Relaxed structures: Ge2SiC

One point defect at a time was put into Ge2SiC: C vacancy; H interstitial. The perfect cell has 32 atoms. Its lattice was held, and the atoms relaxed.

Ge2SiC (Pmn21), relaxed in PBEsol (GPAW):
{"group": "Pmn2_1", "cell": {"a": 3.094, "b": 8.086, "c": 4.801}, "sites": [["C", "2a", 0, 0.0858, 0.7583], ["Ge", "2a", 0, 0.3335, 0.8888], ["Ge", "2a", 0, 0.6536, 0.8161], ["Si", "2a", 0, 0.9251, 0.0367]]}

A neutral C vacancy in Ge2SiC (Pmn21), 32-atom cell, relaxed in PBEsol (GPAW):
31
Lattice="-6.187 0 -4.8008 6.187 0 -4.8008 0 -8.0863 0" pbc="T T T"
Ge 0.109 -5.478 -8.954
Ge 0.114 -2.829 -8.597
C 0.047 -7.494 -8.346
Si -1.584 -7.513 -7.408
Si 1.547 -7.605 -7.079
Ge -1.603 -2.693 -6.661
Ge 1.547 -5.235 -6.379
Ge 1.547 -2.614 -6.39
Ge -1.691 -5.32 -6.284
C -1.629 -0.703 -6.048
Si 0.024 -0.47 -5.171
Si 3.07 -0.47 -5.171
Si -3.134 -0.646 -4.948
Ge 0.006 -5.374 -4.323
Ge 3.088 -5.374 -4.323
Ge -3.202 -5.478 -4.153
Ge -0.071 -2.711 -4.078
Ge 3.165 -2.711 -4.078
Ge -3.207 -2.829 -3.796
C 0.008 -7.367 -3.702
C 3.086 -7.367 -3.702
C -3.14 -7.494 -3.545
Si -1.509 -7.513 -2.608
Si 1.547 -7.47 -2.624
Ge 1.547 -2.624 -2.054
Ge -1.49 -2.693 -1.86
Ge 1.547 -5.254 -1.556
Ge -1.403 -5.32 -1.483
C 1.547 -0.686 -1.265
C -1.464 -0.703 -1.247
Si 0.04 -0.646 -0.147

A neutral H interstitial in Ge2SiC (Pmn21), 32-atom cell, relaxed in PBEsol (GPAW):
33
Lattice="-6.187 0 -4.8008 6.187 0 -4.8008 0 -8.0863 0" pbc="T T T"
Ge 0.117 -5.322 -8.752
Ge -0.193 -2.736 -8.76
C -0.001 -7.413 -8.391
Si -1.547 -7.499 -7.341
Si 1.551 -7.454 -7.347
Ge -1.547 -2.629 -6.521
Ge 1.292 -2.648 -6.543
Ge 1.753 -5.231 -6.381
Ge -1.547 -5.266 -6.33
Ge 4.64 -5.332 -5.953
C -4.634 -0.632 -6.001
C 1.54 -0.632 -6.001
C -1.547 -0.64 -5.938
Si 3.103 -0.549 -4.98
Si -3.104 -0.511 -4.914
Si 0.011 -0.511 -4.914
Ge -3.239 -5.375 -4.356
Ge 0.145 -5.375 -4.356
Ge 2.976 -5.322 -3.951
Ge 3.287 -2.736 -3.959
Ge -3.535 -2.651 -3.893
Ge 0.442 -2.651 -3.893
C 3.095 -7.413 -3.59
C -3.097 -7.286 -3.611
C 0.004 -7.286 -3.611
Ge -1.547 -3.731 -2.953
Si -1.547 -7.281 -2.551
Si 1.542 -7.454 -2.546
H -1.547 -1.538 -1.77
Ge 1.801 -2.648 -1.742
Ge 1.34 -5.231 -1.581
C -1.547 -0.544 -1.258
Si -0.009 -0.549 -0.179
